Relaxed structures: Pd2In3

In Pd2In3, one In atom in 18 (11-fold site) was replaced by Ca or Y. All runs used one cell of 30 atoms, in which the atoms and the lattice relaxed.

Pd2In3 (P-3m1), relaxed in HSE12s:
{"group": "P-3m1", "cell": {"a": 4.546, "c": 5.574}, "sites": [["In", "1a", 0, 0, 0], ["In", "2d", "1/3", "2/3", 0.6449], ["Pd", "2d", "1/3", "2/3", 0.1498]]}

Ca substituting for In (11-fold site) in Pd2In3 (P-3m1), 1 in 18, relaxed in r2SCAN:
{"group": "P31m", "cell": {"a": 7.898, "c": 11.235}, "sites": [["Ca", "1a", 0, 0, 0.6765], ["In", "1a", 0, 0, 0.1763], ["In", "2b", "1/3", "2/3", 0.1778], ["In", "2b", "1/3", "2/3", 0.6785], ["In", "3c", 0, 0.3272, 0.4964], ["In", "3c", 0, 0.332, 0.9985], ["In", "3c", 0, 0.6613, 0.8253], ["In", "3c", 0, 0.6647, 0.3226], ["Pd", "1a", 0, 0, 0.416], ["Pd", "1a", 0, 0, 0.9311], ["Pd", "2b", "1/3", "2/3", 0.4247], ["Pd", "2b", "1/3", "2/3", 0.9273], ["Pd", "3c", 0, 0.6564, 0.5742], ["Pd", "3c", 0, 0.6649, 0.0774]]}

Ca substituting for In (11-fold site) in Pd2In3 (P-3m1), 1 in 18, relaxed in PBEsol:
{"group": "P31m", "cell": {"a": 7.854, "c": 11.149}, "sites": [["Ca", "1a", 0, 0, 0.6766], ["In", "1a", 0, 0, 0.1766], ["In", "2b", "1/3", "2/3", 0.1782], ["In", "2b", "1/3", "2/3", 0.6788], ["In", "3c", 0, 0.3271, 0.4972], ["In", "3c", 0, 0.3322, 0.9987], ["In", "3c", 0, 0.6618, 0.8246], ["In", "3c", 0, 0.6647, 0.3222], ["Pd", "1a", 0, 0, 0.417], ["Pd", "1a", 0, 0, 0.9313], ["Pd", "2b", "1/3", "2/3", 0.4258], ["Pd", "2b", "1/3", "2/3", 0.9279], ["Pd", "3c", 0, 0.6569, 0.5734], ["Pd", "3c", 0, 0.6651, 0.0762]]}

Ca substituting for In (11-fold site) in Pd2In3 (P-3m1), 1 in 18, relaxed in HSE06:
{"group": "P31m", "cell": {"a": 7.907, "c": 11.242}, "sites": [["Ca", "1a", 0, 0, 0.6773], ["In", "1a", 0, 0, 0.1768], ["In", "2b", "1/3", "2/3", 0.1778], ["In", "2b", "1/3", "2/3", 0.6782], ["In", "3c", 0, 0.3276, 0.4957], ["In", "3c", 0, 0.3317, 0.9987], ["In", "3c", 0, 0.6598, 0.8254], ["In", "3c", 0, 0.6652, 0.3225], ["Pd", "1a", 0, 0, 0.4169], ["Pd", "1a", 0, 0, 0.9322], ["Pd", "2b", "1/3", "2/3", 0.425], ["Pd", "2b", "1/3", "2/3", 0.9281], ["Pd", "3c", 0, 0.657, 0.5737], ["Pd", "3c", 0, 0.665, 0.0768]]}

Ca substituting for In (11-fold site) in Pd2In3 (P-3m1), 1 in 18, relaxed in HSE12s:
{"group": "P31m", "cell": {"a": 7.901, "c": 11.233}, "sites": [["Ca", "1a", 0, 0, 0.6772], ["In", "1a", 0, 0, 0.1765], ["In", "2b", "1/3", "2/3", 0.1774], ["In", "2b", "1/3", "2/3", 0.6777], ["In", "3c", 0, 0.328, 0.4951], ["In", "3c", 0, 0.3315, 0.9988], ["In", "3c", 0, 0.6589, 0.826], ["In", "3c", 0, 0.6653, 0.323], ["Pd", "1a", 0, 0, 0.4167], ["Pd", "1a", 0, 0, 0.9318], ["Pd", "2b", "1/3", "2/3", 0.4243], ["Pd", "2b", "1/3", "2/3", 0.9278], ["Pd", "3c", 0, 0.6571, 0.5742], ["Pd", "3c", 0, 0.665, 0.0774]]}

Y substituting for In (11-fold site) in Pd2In3 (P-3m1), 1 in 18, relaxed in r2SCAN:
{"group": "P31m", "cell": {"a": 7.904, "c": 11.222}, "sites": [["In", "1a", 0, 0, 0.8251], ["In", "2b", "1/3", "2/3", 0.3215], ["In", "2b", "1/3", "2/3", 0.8219], ["In", "3c", 0, 0.3349, 0.6772], ["In", "3c", 0, 0.3396, 0.1732], ["In", "3c", 0, 0.6683, 0.0016], ["In", "3c", 0, 0.6692, 0.505], ["Pd", "1a", 0, 0, 0.0745], ["Pd", "1a", 0, 0, 0.5839], ["Pd", "2b", "1/3", "2/3", 0.0727], ["Pd", "2b", "1/3", "2/3", 0.5746], ["Pd", "3c", 0, 0.3353, 0.9222], ["Pd", "3c", 0, 0.3365, 0.4238], ["Y", "1a", 0, 0, 0.3262]]}

Y substituting for In (11-fold site) in Pd2In3 (P-3m1), 1 in 18, relaxed in PBEsol:
{"group": "P31m", "cell": {"a": 7.857, "c": 11.14}, "sites": [["In", "1a", 0, 0, 0.1751], ["In", "2b", "1/3", "2/3", 0.1786], ["In", "2b", "1/3", "2/3", 0.679], ["In", "3c", 0, 0.3306, 0.4956], ["In", "3c", 0, 0.3318, 0.9984], ["In", "3c", 0, 0.6611, 0.826], ["In", "3c", 0, 0.6652, 0.3225], ["Pd", "1a", 0, 0, 0.417], ["Pd", "1a", 0, 0, 0.9257], ["Pd", "2b", "1/3", "2/3", 0.4265], ["Pd", "2b", "1/3", "2/3", 0.9281], ["Pd", "3c", 0, 0.6637, 0.5754], ["Pd", "3c", 0, 0.6649, 0.0769], ["Y", "1a", 0, 0, 0.6737]]}

Y substituting for In (11-fold site) in Pd2In3 (P-3m1), 1 in 18, relaxed in HSE06:
{"group": "P31m", "cell": {"a": 7.911, "c": 11.226}, "sites": [["In", "1a", 0, 0, 0.8247], ["In", "2b", "1/3", "2/3", 0.3214], ["In", "2b", "1/3", "2/3", 0.8217], ["In", "3c", 0, 0.3343, 0.6774], ["In", "3c", 0, 0.3403, 0.1732], ["In", "3c", 0, 0.6685, 0.0019], ["In", "3c", 0, 0.6688, 0.5055], ["Pd", "1a", 0, 0, 0.0737], ["Pd", "1a", 0, 0, 0.5825], ["Pd", "2b", "1/3", "2/3", 0.0718], ["Pd", "2b", "1/3", "2/3", 0.5741], ["Pd", "3c", 0, 0.3352, 0.9228], ["Pd", "3c", 0, 0.3357, 0.4242], ["Y", "1a", 0, 0, 0.3258]]}

Y substituting for In (11-fold site) in Pd2In3 (P-3m1), 1 in 18, relaxed in HSE12s:
{"group": "P31m", "cell": {"a": 7.903, "c": 11.222}, "sites": [["In", "1a", 0, 0, 0.175], ["In", "2b", "1/3", "2/3", 0.1778], ["In", "2b", "1/3", "2/3", 0.6781], ["In", "3c", 0, 0.3314, 0.9982], ["In", "3c", 0, 0.3315, 0.494], ["In", "3c", 0, 0.6591, 0.8273], ["In", "3c", 0, 0.6657, 0.3231], ["Pd", "1a", 0, 0, 0.4171], ["Pd", "1a", 0, 0, 0.9258], ["Pd", "2b", "1/3", "2/3", 0.4251], ["Pd", "2b", "1/3", "2/3", 0.9277], ["Pd", "3c", 0, 0.6644, 0.5764], ["Pd", "3c", 0, 0.665, 0.0779], ["Y", "1a", 0, 0, 0.6741]]}
